Crystal record: Li4NbZn3O8 (R-3m)

Li4NbZn3O8 was modelled from Li4NbCu3O8 (C2/m) by replacing Cu by Zn.

PBEsol: plane-wave DFT, gave the structure
SevenNet-l3i5: machine-learned potential, relaxed for itself

Computing times, on virtual CPUs of a shared Intel Xeon (Granite Rapids) server
Method | k-points | One run
PBEsol | 7×7×7 | 82 s on 1 CPU
r2SCAN | 7×7×7 | 80 s on 1 CPU
SevenNet-l3i5 | n/a | 1.5 s on 1 CPU
One run is the wall time to compute the 16-atom cell from scratch, at fixed geometry with those k-points, plus any analysis of its bands, orbitals and charges, which differs between methods.

The density of states is a broadened average over interpolated bands, and can be 20% or more from the value at the Fermi level itself. The orbitals' densities at the program's own Fermi level add up to more than the PBEsol density of states. Two such values in three are over 10% too low, and some by half.

data_Li4NbZn3O8
_symmetry_space_group_name_H-M 'R-3m'
_symmetry_Int_Tables_number 166
_cell_length_a 5.991
_cell_length_b 5.991
_cell_length_c 14.502
_cell_angle_alpha 90
_cell_angle_beta 90
_cell_angle_gamma 120
loop_
_atom_site_label
_atom_site_fract_x
_atom_site_fract_y
_atom_site_fract_z
Li1 0 0 0.5
Li2 0 0.5 0.5
O1 0 0 0.2642
O2 0.1561 0.3123 0.0809
Zn1 0 0.5 0
Nb1 0 0 0

At 0 K, SevenNet-l3i5 finds it unstable, with imaginary vibration at the zone centre (down to 39i cm⁻¹).

Formation energy (eV/atom): PBEsol gives −1.874, SevenNet-l3i5 gives −1.796
Volume per atom (Å³): PBEsol gives 9.39, SevenNet-l3i5 gives 9.89
Bulk modulus (GPa): SevenNet-l3i5 gives 93
Density of states within 0.4 eV of E_F (states/eV per atom): PBEsol gives 0.30

It has no band gap in PBEsol, and the states at the Fermi level are mainly O p.